Relaxed structures: PdNi7Si4

In PdNi7Si4 at 5 GPa, every Pd atom was replaced by Co, Ru or Pt. Each began in the structure of PdNi7Si4, and the atoms and the lattice relaxed at 5 GPa within its symmetry.

PdNi7Si4 (P-3m1), at 5 GPa, relaxed in MS2 (VASP):
{"group": "P-3m1", "cell": {"a": 3.864, "c": 9.969}, "sites": [["Ni", "1a", 0, 0, 0], ["Ni", "2c", 0, 0, 0.2419], ["Ni", "2d", "1/3", "2/3", 0.3612], ["Ni", "2d", "1/3", "2/3", 0.88], ["Pd", "1b", 0, 0, 0.5], ["Si", "2d", "1/3", "2/3", 0.1225], ["Si", "2d", "1/3", "2/3", 0.6387]]}

RuNi7Si4 (P-3m1), at 5 GPa, relaxed in PBE (VASP):
{"group": "P-3m1", "cell": {"a": 3.896, "c": 10.083}, "sites": [["Ni", "1a", 0, 0, 0], ["Ni", "2c", 0, 0, 0.2419], ["Ni", "2d", "1/3", "2/3", 0.3561], ["Ni", "2d", "1/3", "2/3", 0.8768], ["Ru", "1b", 0, 0, 0.5], ["Si", "2d", "1/3", "2/3", 0.1205], ["Si", "2d", "1/3", "2/3", 0.6204]]}

PtNi7Si4 (P-3m1), at 5 GPa, relaxed in MS2 (VASP):
{"group": "P-3m1", "cell": {"a": 3.869, "c": 9.962}, "sites": [["Ni", "1a", 0, 0, 0], ["Ni", "2c", 0, 0, 0.2416], ["Ni", "2d", "1/3", "2/3", 0.3604], ["Ni", "2d", "1/3", "2/3", 0.8787], ["Pt", "1b", 0, 0, 0.5], ["Si", "2d", "1/3", "2/3", 0.1208], ["Si", "2d", "1/3", "2/3", 0.6381]]}
